Relaxed structures: Mg3CdZn2O6

The amount of N in Mg3CdZn2O6 was varied, by putting it in place of one O atom (next to 3 Cd and 1 Mg) in cells of 48 and 12 atoms. In each cell the atoms and the lattice relaxed.

Mg3CdZn2O6 (P3m1), relaxed in PBE+D3(BJ) (Quantum ESPRESSO):
{"group": "P3m1", "cell": {"a": 3.306, "c": 16.032}, "sites": [["Cd", "1a", 0, 0, 0.3285], ["Mg", "1a", 0, 0, 0.9954], ["Mg", "1c", "2/3", "1/3", 0.1551], ["Mg", "1c", "2/3", "1/3", 0.5135], ["O", "1a", 0, 0, 0.1895], ["O", "1a", 0, 0, 0.5479], ["O", "1a", 0, 0, 0.8721], ["O", "1c", "2/3", "1/3", 0.0322], ["O", "1c", "2/3", "1/3", 0.3909], ["O", "1c", "2/3", "1/3", 0.7093], ["Zn", "1a", 0, 0, 0.6716], ["Zn", "1c", "2/3", "1/3", 0.8334]]}

Mg3CdZn2O6 (P3m1), relaxed in LAK (VASP):
{"group": "P3m1", "cell": {"a": 3.322, "c": 16.11}, "sites": [["Cd", "1a", 0, 0, 0.3288], ["Mg", "1a", 0, 0, 0.9956], ["Mg", "1c", "2/3", "1/3", 0.1538], ["Mg", "1c", "2/3", "1/3", 0.5129], ["O", "1a", 0, 0, 0.1885], ["O", "1a", 0, 0, 0.5476], ["O", "1a", 0, 0, 0.8733], ["O", "1c", "2/3", "1/3", 0.0318], ["O", "1c", "2/3", "1/3", 0.391], ["O", "1c", "2/3", "1/3", 0.7099], ["Zn", "1a", 0, 0, 0.6718], ["Zn", "1c", "2/3", "1/3", 0.8344]]}

Mg3CdZn2O6 (P3m1), relaxed in PBEsol (CP2K):
{"group": "P3m1", "cell": {"a": 3.311, "c": 15.96}, "sites": [["Cd", "1a", 0, 0, 0.3297], ["Mg", "1a", 0, 0, 0.9933], ["Mg", "1c", "2/3", "1/3", 0.1551], ["Mg", "1c", "2/3", "1/3", 0.5159], ["O", "1a", 0, 0, 0.19], ["O", "1a", 0, 0, 0.5495], ["O", "1a", 0, 0, 0.8695], ["O", "1c", "2/3", "1/3", 0.0306], ["O", "1c", "2/3", "1/3", 0.3916], ["O", "1c", "2/3", "1/3", 0.7087], ["Zn", "1a", 0, 0, 0.6728], ["Zn", "1c", "2/3", "1/3", 0.8325]]}

N substituting for O (next to 3 Cd and 1 Mg) in Mg3CdZn2O6 (P3m1), 4.17% N, spin-polarized, relaxed in LDA (VASP):
{"group": "P3m1", "cell": {"a": 6.518, "c": 15.845}, "sites": [["Cd", "1c", "2/3", "1/3", 0.3288], ["Cd", "3d", 0.1625, 0.325, 0.3274], ["Mg", "1a", 0, 0, 0.1549], ["Mg", "1a", 0, 0, 0.5209], ["Mg", "1c", "2/3", "1/3", 0.9942], ["Mg", "3d", 0.0011, 0.5005, 0.5132], ["Mg", "3d", 0.1665, 0.3331, 0.9944], ["Mg", "3d", 0.5001, 0.0002, 0.1543], ["N", "1a", 0, 0, 0.3934], ["O", "1a", 0, 0, 0.0317], ["O", "1a", 0, 0, 0.7088], ["O", "1c", "2/3", "1/3", 0.1904], ["O", "1c", "2/3", "1/3", 0.548], ["O", "1c", "2/3", "1/3", 0.871], ["O", "3d", 0.0042, 0.5021, 0.3893], ["O", "3d", 0.1665, 0.333, 0.8707], ["O", "3d", 0.1674, 0.3348, 0.1889], ["O", "3d", 0.1683, 0.3366, 0.5507], ["O", "3d", 0.5002, 0.0003, 0.0312], ["O", "3d", 0.5007, 0.0014, 0.7101], ["Zn", "1a", 0, 0, 0.8325], ["Zn", "1c", "2/3", "1/3", 0.6713], ["Zn", "3d", 0.1679, 0.3357, 0.6734], ["Zn", "3d", 0.5002, 0.0005, 0.8334]]}

N substituting for O (next to 3 Cd and 1 Mg) in Mg3CdZn2O6 (P3m1), 16.7% N, relaxed in LDA (VASP) (doubtful):
12
Lattice="3.2505 0 0 -1.6253 -2.815 0 0 0 -15.9613" pbc="T T T"
Mg 1.625 -0.938 -15.867
O 1.625 -0.938 -13.905
Zn 0 -1.877 -13.311
O 0 -1.877 -11.352
Zn 1.625 -0.938 -10.766
O 1.625 -0.938 -8.817
Mg 0 -1.877 -8.256
N 0 -1.877 -6.189
Cd 1.625 -0.938 -5.203
O 1.625 -0.938 -2.994
Mg 0 -1.877 -2.442
O 0 -1.877 -0.486

N substituting for O (next to 3 Cd and 1 Mg) in Mg3CdZn2O6 (P3m1), 16.7% N, relaxed in PBE+D3(BJ) (Quantum ESPRESSO):
12
Lattice="3.2925 0 0 -1.6463 -2.8514 0 0 0 -16.2013" pbc="T T T"
Mg 1.646 -0.95 -16.119
O 1.646 -0.95 -14.137
Zn 0 -1.901 -13.518
O 0 -1.901 -11.524
Zn 1.646 -0.95 -10.917
O 1.646 -0.95 -8.932
Mg 0 -1.901 -8.369
N 0 -1.901 -6.287
Cd 1.646 -0.95 -5.276
O 1.646 -0.95 -3.03
Mg 0 -1.901 -2.476
O 0 -1.901 -0.501

N substituting for O (next to 3 Cd and 1 Mg) in Mg3CdZn2O6 (P3m1), 16.7% N, relaxed in LAK (VASP):
12
Lattice="3.309 0 0 -1.6545 -2.8656 0 0 0 -16.3325" pbc="T T T"
Mg 1.654 -0.955 -16.244
O 1.654 -0.955 -14.266
Zn 0 -1.91 -13.641
O 0 -1.91 -11.633
Zn 1.654 -0.955 -11.017
O 1.654 -0.955 -9.013
Mg 0 -1.91 -8.444
N 0 -1.91 -6.354
Cd 1.654 -0.955 -5.309
O 1.654 -0.955 -3.029
Mg 0 -1.91 -2.463
O 0 -1.91 -0.492
